Relaxed structures: Pt3Se4S2

One point defect at a time was put into Pt3Se4S2: S vacancy (site 2 of 2); S-on-Se antisite (site 1 of 2). The perfect cell has 36 atoms. Its lattice was held, and the atoms relaxed.

A neutral S vacancy (site 2 of 2) in Pt3Se4S2 (R3), 36-atom cell, relaxed in PBE+D3(BJ) (VASP):
{"group": "R3", "cell": {"a": 12.837, "c": 14.336}, "sites": [["Pt", "9b", 0.0002, 0.3324, 0.9974], ["Pt", "9b", 0.0008, 0.8311, 0.9983], ["Pt", "9b", 0.0045, 0.8371, 0.6649], ["Pt", "9b", 0.1684, 0.1642, 0.3312], ["S", "3a", 0, 0, 0.249], ["S", "9b", 0.0021, 0.5005, 0.2512], ["S", "9b", 0.166, 0.3336, 0.9156], ["Se", "3a", 0, 0, 0.9078], ["Se", "9b", 0.0043, 0.1685, 0.4222], ["Se", "9b", 0.005, 0.6695, 0.092], ["Se", "9b", 0.163, 0.8271, 0.2405], ["Se", "9b", 0.1658, 0.0011, 0.0884], ["Se", "9b", 0.1665, 0.0038, 0.7518]]}

A neutral S-on-Se antisite (site 1 of 2) in Pt3Se4S2 (R3), 36-atom cell, relaxed in PBE+D3(BJ) (VASP):
{"group": "R3", "cell": {"a": 12.837, "c": 14.336}, "sites": [["Pt", "9b", 0.0005, 0.834, 0.4977], ["Pt", "9b", 0.0022, 0.3351, 0.1648], ["Pt", "9b", 0.0029, 0.836, 0.1643], ["Pt", "9b", 0.1678, 0.1643, 0.8305], ["S", "3a", 0, 0, 0.0828], ["S", "3a", 0, 0, 0.4164], ["S", "3a", 0, 0, 0.7497], ["S", "9b", 0.0016, 0.4996, 0.0821], ["S", "9b", 0.167, 0.3347, 0.0829], ["Se", "9b", 0.0001, 0.6669, 0.2536], ["Se", "9b", 0.0032, 0.1689, 0.9215], ["Se", "9b", 0.1656, 0.0008, 0.5898], ["Se", "9b", 0.1665, 0.8329, 0.7408], ["Se", "9b", 0.1672, 0.4981, 0.9225]]}
